Relaxed structures: Zr3Co2Ni2Si5

The amount of Mn in Zr3Co2Ni2Si5 was varied, by putting it in place of one Co atom (next to 6 Si and 2 Zr) in cells of 48 and 24 atoms. In each cell the atoms and the lattice relaxed.

Mn substituting for Co (next to 6 Si and 2 Zr) in Zr3Co2Ni2Si5 (Pmm2), 25% Mn, relaxed in PBE:
24
Lattice="4.0652 -4.0304 0 4.0652 4.0304 0 -4.0652 0 11.5677" pbc="T T T"
Ni 0 0 0.082
Ni 4.065 0 0.098
Zr 2.034 0 1.492
Zr 6.096 0 1.492
Si 4.065 -2.023 1.563
Si 4.065 2.023 1.563
Ni 2.033 -2.015 3.068
Ni 2.033 2.015 3.068
Si 4.065 -2.181 4.285
Si 4.065 2.181 4.285
Si 1.901 0 4.459
Si 6.229 0 4.459
Mn 4.065 0 5.331
Co 0 0 5.718
Zr 0 -2.186 7.049
Zr 0 2.186 7.049
Si -1.896 0 7.225
Si 1.896 0 7.225
Co 2.033 -2.015 8.627
Co 2.033 2.015 8.627
Si -2.048 0 10.019
Si 2.048 0 10.019
Zr 0 -2.003 10.221
Zr 0 2.003 10.221
